Relaxed structures: YAgSe2

The amount of Ba in YAgSe2 was varied, by putting it in place of one Y atom in cells of 32 and 16 atoms. In each cell the atoms and the lattice relaxed.

Ba substituting for Y in YAgSe2 (P-421m), 12.5% Ba, relaxed in r2SCAN (VASP):
32
Lattice="-6.8725 6.8725 0 -6.9157 -6.9157 0 6.8941 0.0216 8.5949" pbc="T T T"
Y -3.447 -0.011 0.998
Se -5.52 -2.083 1.131
Ba -10.341 -0.032 1.052
Se -8.175 2.134 1.081
Se -1.374 2.062 1.131
Se -5.591 4.717 1.081
Se -2.066 -1.392 3.132
Se -4.829 1.371 3.132
Y -6.905 -3.469 3.329
Y -6.883 3.425 3.263
Se -4.918 -5.456 3.458
Se -8.892 -1.482 3.458
Ag -3.417 -3.398 4.367
Ag -6.834 0.019 4.367
Ag -0.06 -0.041 4.367
Ag -3.477 3.376 4.367
Y -3.447 -0.011 5.241
Se -1.4 -4.836 5.406
Se -5.495 -2.059 5.445
Se 1.379 -2.058 5.406
Y 3.447 0.011 5.392
Se -1.399 2.038 5.445
Se -1.977 -1.481 7.225
Se -4.917 1.46 7.225
Se 2.07 1.388 7.509
Se -2.048 5.506 7.509
Y -0.011 -3.447 7.595
Y 0.011 3.447 7.585
Ag -3.428 -3.422 8.503
Ag -6.858 0.008 8.503
Ag -0.036 -0.03 8.503
Ag -3.466 3.4 8.503

Ba substituting for Y in YAgSe2 (P-421m), 12.5% Ba, relaxed in PBEsol (VASP):
32
Lattice="-6.723 6.723 0 -6.7548 -6.7548 0 6.7389 0.0159 8.586" pbc="T T T"
Y -3.369 -0.008 0.916
Ba -10.108 -0.024 0.952
Se -7.994 2.091 1.134
Se -5.468 4.616 1.134
Se -5.383 -2.021 1.194
Se -1.356 2.005 1.194
Se -2.008 -1.369 3.075
Se -4.731 1.353 3.075
Se -4.791 -5.341 3.357
Y -6.747 -3.385 3.41
Se -8.703 -1.429 3.357
Y -6.731 3.354 3.353
Ag -3.34 -3.325 4.354
Ag -6.686 0.022 4.354
Ag -0.053 -0.037 4.354
Ag -3.399 3.309 4.354
Y -3.369 -0.008 5.162
Y 3.369 0.008 5.303
Se -1.366 -4.728 5.471
Se -5.364 -2.003 5.49
Se 1.351 -2.011 5.471
Se -1.375 1.987 5.49
Se -1.922 -1.455 7.178
Se -4.817 1.439 7.178
Se 2.016 1.362 7.432
Se -2 5.377 7.432
Y 0.008 3.369 7.642
Y -0.008 -3.369 7.691
Ag -3.348 -3.363 8.509
Ag -6.725 0.014 8.509
Ag -0.014 -0.03 8.509
Ag -3.391 3.347 8.509

Ba substituting for Y in YAgSe2 (P-421m), 25% Ba, relaxed in r2SCAN (VASP):
16
Lattice="6.9679 0.0332 4.365 0.0332 6.9679 4.365 -6.9679 -0.0332 4.365" pbc="T T T"
Y 0.017 3.484 3.283
Se 2.022 1.479 3.538
Se 5.582 2.115 5.44
Se -1.295 2.172 5.405
Se 1.329 4.796 5.405
Ba -3.484 -0.017 5.533
Y 3.484 0.017 5.49
Se 2.01 1.491 7.468
Se -1.976 5.477 7.468
Y 0.017 3.484 7.623
Se 4.979 5.522 7.903
Ag 0.075 0.036 8.691
Ag 3.464 3.426 8.691
Ag -3.431 3.542 8.691
Ag -0.042 6.931 8.691
Se 1.419 4.886 9.805

Ba substituting for Y in YAgSe2 (P-421m), 25% Ba, relaxed in PBEsol (VASP):
16
Lattice="6.8234 0.0289 4.3542 0.0289 6.8234 4.3542 -6.8234 -0.0289 4.3542" pbc="T T T"
Y 0.014 3.412 3.319
Se 1.992 1.434 3.452
Ba -3.412 -0.014 5.438
Y 3.412 0.014 5.408
Se -1.262 2.135 5.442
Se 1.291 4.688 5.442
Se 5.462 2.065 5.476
Se 1.965 1.461 7.405
Se -1.936 5.363 7.405
Y 0.014 3.412 7.7
Se 4.86 5.419 7.806
Ag 0.06 0.031 8.683
Ag 3.395 3.366 8.683
Ag -3.366 3.457 8.683
Ag -0.031 6.793 8.683
Se 1.39 4.787 9.83
